Trigonal Ta2MoCo9 from first principles

The starting structure is that of TaCo3 (Pm-3m), with 1/3 of the Ta replaced by Mo in one ordered arrangement.

How was it computed?
Structure relaxed by r2SCAN in our DFT code. Also run on that structure: the hybrid HSE06 (our DFT code). Relaxed separately: PBEsol (our DFT code).

Computing times, on virtual CPUs of a shared Intel Xeon server
Method | k-points | One run
r2SCAN (our DFT code) | 7×7×5 | 94 s on 1 CPU
r2SCAN (VASP) | 7×7×5 | not given
PBEsol (our DFT code) | 7×7×5 | 52 s on 1 CPU
OFR2 (VASP) | 7×7×5 | not given
r2SCAN+rVV10 (our DFT code) | 7×7×5 | 68 s on 1 CPU
HSE06 (our DFT code) | 7×7×5 | 78 s on 8 CPUs
One run is the wall time to compute the 12-atom cell from scratch, at fixed geometry with those k-points, plus any analysis of its bands, orbitals and charges, which differs between methods.

The properties listed below are for a state with no moment on Co. HSE06 tends to make a metal's bands too wide and its moments too large, so a GGA is often nearer to measurement. The density of states is a broadened average over interpolated bands, and can be 20% or more from the value at the Fermi level itself.

Where are the atoms?
The crystal is trigonal (P-3m1). Its primitive cell in fractional coordinates:
a, b, c = 5.069, 5.069, 6.206 Å; α, β, γ = 90°, 90°, 120°
Co 0.3299 0.165 0.1711
Co 0.835 0.165 0.1711
Co 0.5 0 0.5
Co 0 0.5 0.5
Co 0.5 0.5 0.5
Co 0.165 0.3299 0.8289
Co 0.6701 0.835 0.8289
Co 0.165 0.835 0.8289
Co 0.835 0.6701 0.1711
Mo 0 0 0.5
Ta 0.3333 0.6667 0.1639
Ta 0.6667 0.3333 0.8361

What does the calculation predict?
Property | Method and value
Formation energy (eV/atom) | r2SCAN gives 0.010, PBEsol gives −0.206
Volume per atom (Å³) | r2SCAN gives 11.51, PBEsol gives 11.40
Bulk modulus (GPa) | PBEsol gives 281
Density of states within 0.4 eV of E_F (states/eV per atom) | r2SCAN gives 0.79, HSE06 gives 0.49, PBEsol gives 0.96
Shear modulus (GPa) | PBEsol gives 160
Debye temperature from elasticity (K) | PBEsol gives 538

It has no band gap in r2SCAN, and the states at the Fermi level are mainly Co d. It has none in HSE06 either. The force field EAM disagrees on the shear modulus, giving 63 GPa. The machine-learned potential MACE-MPA-0 disagrees on the shear modulus, giving 118 GPa.

What is known of its stability?
At 0 K, PBEsol finds no imaginary vibration at the zone centre.